Computed properties of BaCaLiMgZn2 (Pm)

BaCaLiMgZn2 was derived from BaCaMg2Zn2 (Amm2; itself made from CaMg2 by substitution) by replacing 50% of the Mg by Li in an ordered pattern.

PBE: plane-wave DFT (VASP), gave the structure
SevenNet-0: machine-learned potential, relaxed for itself

Computing times, on virtual CPUs of a shared server
Method | k-points | One run
PBE (VASP) | 4×6×6 | not given
SCAN (GPAW) | 4×6×6 | 71 min on 8 CPUs
SevenNet-0 | n/a | under 1 s on 1 CPU
One run is the wall time to compute the 12-atom cell from scratch, at fixed geometry with those k-points, plus any analysis of its bands, orbitals and charges, which differs between methods.

The density of states is a broadened average over interpolated bands, and can be 20% or more from the value at the Fermi level itself.

data_BaCaLiMgZn2
_symmetry_space_group_name_H-M 'Pm'
_symmetry_Int_Tables_number 6
_cell_length_a 6.032
_cell_length_b 9.687
_cell_length_c 6.117
_cell_angle_alpha 90
_cell_angle_beta 119.13
_cell_angle_gamma 90
loop_
_atom_site_label
_atom_site_fract_x
_atom_site_fract_y
_atom_site_fract_z
Li1 0.1704 0 0.3154
Mg1 0.2977 0.5 0.1637
Li2 0.8298 0.5 0.6919
Mg2 0.6816 0 0.835
Ca1 0.3351 0.3116 0.6789
Zn1 0.8211 0.5 0.148
Zn2 0.1751 0 0.8371
Zn3 0.0016 0.2477 0.9941
Ba1 0.6754 0.2033 0.3314

At 0 K, SevenNet-0 finds a vibration that is very soft or unstable. Its PBE energy of mixing from BaCaMg2Zn2 and BaCaLi2Zn2 in the Amm2 structure is −3 meV/atom.

Method | Formation energy (eV/atom) | Volume per atom (Å³) | Bulk modulus (GPa) | Density of states within 0.4 eV of E_F (states/eV per atom)
PBE | −0.118 | 26.02 | n/a | 0.66
SevenNet-0 | −0.151 | 26.50 | 24 | n/a

It has no band gap in PBE.